Crystal record: Ta3Sb2 (R-3m)

This crystal was derived from V3Sb2 (R-3m) by replacing V by Ta.

r2SCAN: meta-GGA DFT (VASP), gave the structure
PBE: plane-wave DFT (VASP), relaxed for itself
MACE-MPA-0: machine-learned potential, relaxed for itself

Computing times, on virtual CPUs of a shared server
Method | k-points | One run
r2SCAN (VASP) | 8×8×8 | not given
r2SCAN (GPAW) | 8×8×8 | 19 min on 8 CPUs
PBE (VASP) | 8×8×8 | not given
r2SCAN+rVV10 (VASP) | 8×8×8 | not given
MACE-MPA-0 | n/a | under 1 s on 1 CPU
One run is the wall time to compute the 10-atom cell from scratch, at fixed geometry with those k-points, plus any analysis of its bands, orbitals and charges, which differs between methods.

The density of states is a broadened average over interpolated bands, and can be 20% or more from the value at the Fermi level itself.

The crystal is trigonal (R-3m). Its primitive cell in POSCAR format:
Ta3Sb2
1.0
2.9175 -5.0533 0
2.9175 5.0533 0
-2.9175 1.6844 7.1941
Ta Sb
6 4
Direct
0.7215 0.6046 0.3261
0.7215 0.1169 0.3261
0.2092 0.6046 0.3261
0.7908 0.3954 0.6739
0.2785 0.3954 0.6739
0.2785 0.8831 0.6739
0.221 0.1105 0.3316
0.779 0.8895 0.6684
0.6654 0.3327 0.9982
0.3346 0.6673 0.0018

At 0 K, MACE-MPA-0 finds almost no stiffness against one strain.

Method | Formation energy (eV/atom) | Volume per atom (Å³) | Density of states at E_F (states/eV per atom)
r2SCAN | −0.079 | 21.21 | 0.54
PBE | −0.023 | 21.49 | 0.60
MACE-MPA-0 | 0.010 | 20.62 | n/a

It has no band gap in r2SCAN, and the states at the Fermi level are mainly Ta d.